Relaxed structures: CaPdSn2

Hydrostatic pressure was applied to CaPdSn2. The atoms and the lattice relaxed at each pressure.

CaPdSn2 (Cmcm), relaxed in r2SCAN (VASP):
{"group": "Cmcm", "cell": {"a": 4.447, "b": 11.195, "c": 7.487}, "sites": [["Ca", "4c", 0, 0.0697, 0.75], ["Pd", "4c", 0, 0.2034, 0.25], ["Sn", "8f", 0, 0.3581, 0.5457]]}

CaPdSn2 (Cmcm), relaxed in PBEsol (VASP):
{"group": "Cmcm", "cell": {"a": 4.409, "b": 11.04, "c": 7.442}, "sites": [["Ca", "4c", 0, 0.0703, 0.75], ["Pd", "4c", 0, 0.2038, 0.25], ["Sn", "8f", 0, 0.3589, 0.545]]}

CaPdSn2 (Cmcm), at 2 GPa, relaxed in r2SCAN (VASP):
{"group": "Cmcm", "cell": {"a": 4.424, "b": 11.056, "c": 7.401}, "sites": [["Ca", "4c", 0, 0.0707, 0.75], ["Pd", "4c", 0, 0.2029, 0.25], ["Sn", "8f", 0, 0.3598, 0.5451]]}

CaPdSn2 (Cmcm), at 2 GPa, relaxed in PBEsol (VASP):
{"group": "Cmcm", "cell": {"a": 4.387, "b": 10.918, "c": 7.353}, "sites": [["Ca", "4c", 0, 0.0714, 0.75], ["Pd", "4c", 0, 0.2031, 0.25], ["Sn", "8f", 0, 0.3604, 0.5443]]}

CaPdSn2 (Cmcm), at 4 GPa, relaxed in r2SCAN (VASP):
{"group": "Cmcm", "cell": {"a": 4.404, "b": 10.943, "c": 7.325}, "sites": [["Ca", "4c", 0, 0.0716, 0.75], ["Pd", "4c", 0, 0.2026, 0.25], ["Sn", "8f", 0, 0.3611, 0.5446]]}

CaPdSn2 (Cmcm), at 4 GPa, relaxed in PBEsol (VASP):
{"group": "Cmcm", "cell": {"a": 4.366, "b": 10.819, "c": 7.276}, "sites": [["Ca", "4c", 0, 0.0722, 0.75], ["Pd", "4c", 0, 0.2025, 0.25], ["Sn", "8f", 0, 0.3615, 0.5438]]}

CaPdSn2 (Cmcm), at 6 GPa, relaxed in r2SCAN (VASP):
{"group": "Cmcm", "cell": {"a": 4.387, "b": 10.842, "c": 7.256}, "sites": [["Ca", "4c", 0, 0.0725, 0.75], ["Pd", "4c", 0, 0.2022, 0.25], ["Sn", "8f", 0, 0.3621, 0.5442]]}

CaPdSn2 (Cmcm), at 6 GPa, relaxed in PBEsol (VASP):
{"group": "Cmcm", "cell": {"a": 4.348, "b": 10.73, "c": 7.207}, "sites": [["Ca", "4c", 0, 0.0729, 0.75], ["Pd", "4c", 0, 0.202, 0.25], ["Sn", "8f", 0, 0.3625, 0.5434]]}
